Sr2ZrTiO6 (P4/mbm)

This crystal was derived from Sr2ZrTiO6 (Pmm2; itself made from PbTiO3 by substitution) by relaxing it anew from a structure of space group I4/m, then rearranging the Ti and Zr atoms into a pattern of space group P4/mbm.

Method
PBE: plane-wave DFT (ABINIT), gave the structure
RPBE+U: plane-wave DFT (VASP; U = 3 eV on Ti d), at the PBE geometry
MACE-MPA-0: machine-learned potential, relaxed for itself

Computing times, on virtual CPUs of a shared server
Method | k-points | One run
PBE (ABINIT) | 4×4×3 | 11 min on 12 CPUs
RPBE+U (VASP) | 4×4×3 | not given
LAK (VASP) | 4×4×3 | not given
HSE03 (VASP) | 2×2×2 | not given
MACE-MPA-0 | n/a | under 1 s on 1 CPU
One run is the wall time to compute the 20-atom cell from scratch, at fixed geometry with those k-points, plus any analysis of its bands, orbitals and charges, which differs between methods.

A machine-learned potential finds that this structure, once disturbed, distorts and gains at least 6 meV per atom.

Structure
The crystal is tetragonal (P4/mbm). Its primitive cell in extended XYZ format, in Å:
20
Lattice="-5.6782 0 0 0 -5.6782 0 0 0 8.135" pbc="T T T"
O 0 0 6.241
O -2.839 -2.839 2.006
O 0 0 2.006
O -2.839 -2.839 6.241
O -3.886 -1.047 4.123
O -1.344 -4.183 0.056
O -4.334 -1.495 0.056
O -1.792 -4.631 4.123
O -4.631 -3.886 4.123
O -1.495 -1.344 0.056
O -4.183 -4.334 0.056
O -1.047 -1.792 4.123
Ti 0 0 0.056
Ti -2.839 -2.839 0.056
Zr -2.839 -2.839 4.123
Zr 0 0 4.123
Sr -2.839 0 1.966
Sr 0 -2.839 6.281
Sr 0 -2.839 1.966
Sr -2.839 0 6.281

Properties
Band gap (eV): RPBE+U gives 2.40
Formation energy (eV/atom): PBE gives −3.194, MACE-MPA-0 gives −3.334
Volume per atom (Å³): PBE gives 13.11, MACE-MPA-0 gives 13.28

Experiment
A sample of this composition has been made, with a cell that fits Pm-3m (Rendón-Angeles et al., 2026).

Stability
At 0 K, MACE-MPA-0 finds it unstable, with imaginary vibration at the zone centre (down to 191i cm⁻¹). In PBE another ordering, of space group I4/m, lies 3 meV/atom lower.